Relaxed structures: SrAg2AuGa4

A uniaxial stress strained SrAg2AuGa4 along [001]. Positive strain is tensile. The atoms and the rest of the lattice relaxed, so that the only stress is the imposed one.

SrAg2AuGa4 (I4/mmm), relaxed in r2SCAN (VASP):
{"group": "I4/mmm", "cell": {"a": 6.239, "c": 17.142}, "sites": [["Ag", "4c", 0, 0.5, 0], ["Ag", "4e", 0, 0, 0.1701], ["Au", "4e", 0, 0, 0.3308], ["Ga", "16m", 0.2488, 0.2488, 0.4149], ["Sr", "4d", 0, 0.5, 0.25]]}

SrAg2AuGa4 (I4/mmm), +1.2% uniaxial strain along [001], relaxed in r2SCAN (VASP):
{"group": "I4/mmm", "cell": {"a": 6.205, "c": 17.352}, "sites": [["Ag", "4c", 0, 0.5, 0], ["Ag", "4e", 0, 0, 0.1703], ["Au", "4e", 0, 0, 0.3295], ["Ga", "16m", 0.2483, 0.2483, 0.415], ["Sr", "4d", 0, 0.5, 0.25]]}

SrAg2AuGa4 (I4/mmm), +1.2% uniaxial strain along [001], relaxed in PBEsol (VASP):
{"group": "I4/mmm", "cell": {"a": 6.128, "c": 17.408}, "sites": [["Ag", "4c", 0, 0.5, 0], ["Ag", "4e", 0, 0, 0.1715], ["Au", "4e", 0, 0, 0.3282], ["Ga", "16m", 0.2489, 0.2489, 0.4146], ["Sr", "4d", 0, 0.5, 0.25]]}

SrAg2AuGa4 (I4/mmm), +2.4% uniaxial strain along [001], relaxed in r2SCAN (VASP):
{"group": "I4/mmm", "cell": {"a": 6.174, "c": 17.558}, "sites": [["Ag", "4c", 0, 0.5, 0], ["Ag", "4e", 0, 0, 0.1706], ["Au", "4e", 0, 0, 0.3285], ["Ga", "16m", 0.248, 0.248, 0.4151], ["Sr", "4d", 0, 0.5, 0.25]]}

SrAg2AuGa4 (I4/mmm), +2.4% uniaxial strain along [001], relaxed in PBEsol (VASP):
{"group": "I4/mmm", "cell": {"a": 6.098, "c": 17.615}, "sites": [["Ag", "4c", 0, 0.5, 0], ["Ag", "4e", 0, 0, 0.172], ["Au", "4e", 0, 0, 0.3273], ["Ga", "16m", 0.2488, 0.2488, 0.4146], ["Sr", "4d", 0, 0.5, 0.25]]}

SrAg2AuGa4 (I4/mmm), +3.6% uniaxial strain along [001], relaxed in r2SCAN (VASP):
{"group": "I4/mmm", "cell": {"a": 6.143, "c": 17.764}, "sites": [["Ag", "4c", 0, 0.5, 0], ["Ag", "4e", 0, 0, 0.1711], ["Au", "4e", 0, 0, 0.3276], ["Ga", "16m", 0.2479, 0.2479, 0.415], ["Sr", "4d", 0, 0.5, 0.25]]}

SrAg2AuGa4 (I4/mmm), +3.6% uniaxial strain along [001], relaxed in PBEsol (VASP):
{"group": "I4/mmm", "cell": {"a": 6.066, "c": 17.821}, "sites": [["Ag", "4c", 0, 0.5, 0], ["Ag", "4e", 0, 0, 0.1726], ["Au", "4e", 0, 0, 0.3266], ["Ga", "16m", 0.2489, 0.2489, 0.4143], ["Sr", "4d", 0, 0.5, 0.25]]}

SrAg2AuGa4 (I4/mmm), +3.6% uniaxial strain along [001], other dimensions held, relaxed in r2SCAN (VASP):
{"group": "I4/mmm", "cell": {"a": 6.238, "c": 17.764}, "sites": [["Ag", "4c", 0, 0.5, 0], ["Ag", "4e", 0, 0, 0.1704], ["Au", "4e", 0, 0, 0.3288], ["Ga", "16m", 0.2476, 0.2476, 0.4153], ["Sr", "4d", 0, 0.5, 0.25]]}

SrAg2AuGa4 (I4/mmm), +3.6% uniaxial strain along [001], other dimensions held, relaxed in PBEsol (VASP):
{"group": "I4/mmm", "cell": {"a": 6.16, "c": 17.821}, "sites": [["Ag", "4c", 0, 0.5, 0], ["Ag", "4e", 0, 0, 0.1716], ["Au", "4e", 0, 0, 0.3273], ["Ga", "16m", 0.2481, 0.2481, 0.4147], ["Sr", "4d", 0, 0.5, 0.25]]}
